Relaxed structures: GeSiC2

In GeSiC2, every Ge atom was replaced by Ti, Sn or Hf. Each began in the structure of GeSiC2, and the atoms and the lattice relaxed within its symmetry.

GeSiC2 (P-4m2), relaxed in r2SCAN+rVV10 (VASP):
{"group": "P-4m2", "cell": {"a": 3.152, "c": 4.45}, "sites": [["C", "2g", 0, 0.5, 0.736], ["Ge", "1b", 0.5, 0.5, 0], ["Si", "1d", 0, 0, 0.5]]}

SnSiC2 (P-4m2), held on the lattice of GeSiC2, relaxed in PBEsol (VASP):
{"group": "P-4m2", "cell": {"a": 3.156, "c": 4.454}, "sites": [["C", "2g", 0, 0.5, 0.7082], ["Si", "1d", 0, 0, 0.5], ["Sn", "1b", 0.5, 0.5, 0]]}

SnSiC2 (P-4m2), held on the lattice of GeSiC2, relaxed in r2SCAN+rVV10 (VASP):
{"group": "P-4m2", "cell": {"a": 3.152, "c": 4.45}, "sites": [["C", "2g", 0, 0.5, 0.7076], ["Si", "1d", 0, 0, 0.5], ["Sn", "1b", 0.5, 0.5, 0]]}
